Relaxed structures: MoO3

In MoO3, one Mo atom in 8 (6-fold site) was replaced by Na or Au. All runs used one cell of 32 atoms, in which the atoms and the lattice relaxed.

Na substituting for Mo (6-fold site) in MoO3 (P21/c), 1 in 8, spin-polarized, relaxed in r2SCAN:
32
Lattice="7.3572 -0.0859 -0.1867 -0.0878 7.7323 -0.0414 -0.0436 -0.0436 7.8051" pbc="T T T"
O 5.661 3.945 -0.111
O 0.929 3.21 0.484
O 5.297 1.773 1.448
Mo 5.384 3.497 1.539
O 3.543 3.959 1.546
O 3.567 7.499 1.507
Mo 1.91 0.27 1.591
O 1.524 5.819 1.565
O 7.342 0.042 1.895
Mo 5.49 7.372 2.005
O 2.028 1.94 2.102
O 7.265 3.567 2.103
O 5.55 5.638 2.068
Mo 1.802 4.212 2.183
O 5.307 0.066 3.698
O 5.097 3.365 3.664
O 1.961 7.493 3.682
O 2.059 4.384 3.848
Mo 1.768 0.221 5.38
O 1.566 1.903 5.375
Mo 5.552 3.365 5.373
O 5.017 5.753 5.367
O 7.046 4.185 5.489
O -0.056 7.304 5.557
O 5.93 1.668 5.738
O 3.69 0.312 5.926
Mo 5.458 7.334 5.859
Na 1.782 4.073 6.155
O 3.885 3.479 6.308
O 2.457 6.349 6.43
O 5.599 7.219 7.58
O 1.558 0.343 7.693

Na substituting for Mo (6-fold site) in MoO3 (P21/c), 1 in 8, spin-polarized, relaxed in PBEsol (doubtful):
32
Lattice="7.537 -0.0536 -0.1228 -0.0571 7.8105 -0.1068 0.0223 -0.1094 7.8131" pbc="T T T"
O 5.662 3.706 -0.1
O 1.181 3.152 0.538
O 3.713 7.694 1.52
Mo 2.017 0.148 1.638
O 1.784 5.866 1.574
Mo 5.614 3.511 1.66
O 3.687 3.878 1.707
O 5.56 1.778 1.773
O 5.619 5.697 1.77
O 7.451 3.759 1.903
Mo 5.733 7.432 1.897
O -0.043 7.746 1.882
O 1.908 1.901 2.008
Mo 1.946 4.192 2.107
O 1.973 7.663 3.591
O 5.486 7.674 3.599
O 5.45 3.694 3.688
O 1.928 4.22 3.808
Mo 1.769 0.182 5.423
Mo 5.747 3.491 5.452
O 5.405 5.814 5.487
O -0.024 7.519 5.497
O 5.929 1.718 5.591
O 1.76 1.873 5.579
O 3.808 0.152 5.813
O 7.306 4.127 5.792
Mo 5.567 7.496 5.809
Na 1.944 4.067 6.141
O 4.138 3.733 6.362
O 2.421 6.424 6.352
O 5.753 7.542 7.551
O 1.729 0.132 7.706

Na substituting for Mo (6-fold site) in MoO3 (P21/c), 1 in 8, spin-polarized, relaxed in PBEsol0:
32
Lattice="7.3565 -0.0703 -0.1409 -0.0725 7.6936 -0.0544 0.0043 -0.0561 7.7875" pbc="T T T"
O 5.584 3.771 -0.097
O 0.952 3.225 0.457
Mo 1.922 0.274 1.611
O 5.433 1.766 1.634
Mo 5.421 3.475 1.576
O 3.57 3.808 1.627
O 1.707 5.788 1.558
O 3.6 7.6 1.631
O 7.354 -0.082 1.838
O 5.465 5.611 1.933
O 7.292 3.705 2.037
Mo 5.527 7.327 2.004
O 1.888 1.936 2.099
Mo 1.84 4.182 2.177
O 5.445 -0.068 3.731
O 5.211 3.479 3.696
O 1.873 7.491 3.678
O 2.033 4.357 3.828
Mo 1.79 0.233 5.392
O 1.61 1.894 5.41
Mo 5.592 3.377 5.398
O 5.154 5.712 5.484
O 7.091 4.12 5.613
O 5.886 1.664 5.667
O 0 7.301 5.655
O 3.7 0.237 5.818
Mo 5.511 7.32 5.874
Na 1.82 4.069 6.101
O 3.889 3.491 6.25
O 2.538 6.307 6.37
O 5.557 7.32 7.584
O 1.714 0.313 7.701

Au substituting for Mo (6-fold site) in MoO3 (P21/c), 1 in 8, spin-polarized, relaxed in r2SCAN:
32
Lattice="7.3452 0.0185 0.0859 0.0187 7.3734 -0.0142 0.2365 -0.0138 7.6219" pbc="T T T"
O 1.585 7.103 0.046
O 5.821 3.318 0.087
O 5.835 0.303 0.16
O 2.174 1.937 1.516
O 3.679 4.014 1.622
Mo 2.06 0.174 1.653
Mo 5.377 3.49 1.745
Mo 1.646 3.917 1.734
O 3.785 7.074 1.659
O 5.971 5.48 1.775
O 0.098 0.314 2.292
O 5.193 1.818 2.265
O 7.412 3.365 2.346
O 1.632 5.574 2.316
Mo 5.772 7.171 2.274
O 2.277 0.453 3.797
O 2.448 3.285 3.836
O 5.227 3.963 3.868
O 5.351 7.007 3.937
O 5.994 1.803 5.41
O 7.483 4.063 5.374
O 2.499 5.632 5.39
O 0.207 7.042 5.393
Mo 1.915 0.048 5.45
Mo 5.693 3.547 5.49
Au 2.053 3.712 5.689
O 3.873 0.348 6.119
O 1.618 1.814 6.076
Mo 5.604 7.274 6.143
O 3.94 3.364 6.195
O 5.478 5.523 6.201
O 1.67 4.13 7.615

Au substituting for Mo (6-fold site) in MoO3 (P21/c), 1 in 8, spin-polarized, relaxed in PBEsol:
32
Lattice="7.4613 0.0068 -0.0258 0.0072 7.4692 -0.0074 0.1258 -0.0073 7.5002" pbc="T T T"
O 1.582 7.2 -0.01
O 5.888 0.319 0.057
O 1.531 4.096 0.053
O 2.049 1.93 1.516
O 3.738 3.943 1.53
Mo 2.066 0.174 1.62
O 5.901 5.569 1.594
O 3.809 7.294 1.578
Mo 5.446 3.524 1.652
Mo 1.678 3.961 1.858
Mo 5.823 7.26 2.107
O 0.076 0.197 2.233
O 5.372 1.836 2.167
O 7.455 3.583 2.212
O 1.742 5.683 2.252
O 2.25 0.424 3.719
O 2.383 3.365 3.664
O 5.303 4.042 3.707
O 5.402 7.085 3.789
O 7.525 3.706 5.204
O 2 5.686 5.235
O 7.514 0.062 5.292
O 5.607 1.819 5.273
Mo 1.857 0.06 5.376
Mo 5.693 3.608 5.351
Au 2.002 3.751 5.572
Mo 5.612 7.349 5.906
O 3.833 7.44 5.938
O 1.974 1.827 6.028
O 3.923 3.79 6.044
O 5.794 5.577 5.964
O 6.016 3.352 7.468

Au substituting for Mo (6-fold site) in MoO3 (P21/c), 1 in 8, spin-polarized, relaxed in HSE06 (doubtful):
32
Lattice="7.3651 0.0162 0.0402 0.0165 7.4313 -0.0181 0.1874 -0.0176 7.8265" pbc="T T T"
O 1.712 7.259 0.05
O 5.718 0.175 0.115
O 5.745 3.439 0.096
Mo 2.035 0.196 1.691
O 2.119 1.948 1.665
Mo 1.664 3.955 1.689
O 3.665 3.959 1.749
Mo 5.389 3.508 1.753
O 3.76 7.203 1.811
O 5.859 5.516 1.883
O 0.071 0.237 2.214
O 5.292 1.827 2.197
O 0.071 3.449 2.206
O 1.656 5.603 2.225
Mo 5.747 7.217 2.302
O 2.124 0.346 3.904
O 5.324 3.85 3.941
O 2.349 3.385 3.993
O 5.461 7.16 3.975
Mo 1.886 0.053 5.574
Mo 5.68 3.556 5.591
O 7.466 4.039 5.576
O 2.365 5.681 5.585
O 5.946 1.829 5.656
O 0.172 7.182 5.662
Au 2.02 3.754 5.845
O 3.861 0.287 6.133
O 1.7 1.837 6.143
O 3.92 3.476 6.238
O 5.486 5.569 6.194
Mo 5.581 7.302 6.266
O 1.705 4.087 7.788

Au substituting for Mo (6-fold site) in MoO3 (P21/c), 1 in 8, spin-polarized, relaxed in PBEsol0:
32
Lattice="7.3067 0.0149 0.0517 0.0152 7.3456 -0.0142 0.1998 -0.0138 7.6219" pbc="T T T"
O 1.633 7.138 0.034
O 5.739 0.234 0.139
O 5.729 3.365 0.074
O 2.141 1.93 1.583
Mo 2.04 0.182 1.654
Mo 5.343 3.477 1.729
Mo 1.643 3.901 1.697
O 3.642 3.962 1.675
O 3.749 7.079 1.705
O 5.876 5.455 1.8
O 0.088 0.279 2.223
O 5.206 1.806 2.193
O 1.623 5.549 2.226
Mo 5.724 7.144 2.246
O 7.369 3.384 2.251
O 2.18 0.367 3.787
O 2.353 3.321 3.847
O 5.257 3.876 3.836
O 5.369 7.042 3.909
Mo 1.874 0.048 5.447
O 7.421 4.005 5.409
O 2.381 5.604 5.425
O 5.915 1.8 5.467
Mo 5.64 3.526 5.474
O 0.171 7.066 5.456
Au 2.009 3.707 5.688
O 3.827 0.302 6.044
O 1.662 1.818 6
O 3.885 3.408 6.099
O 5.44 5.5 6.107
Mo 5.54 7.232 6.111
O 1.68 4.055 7.592
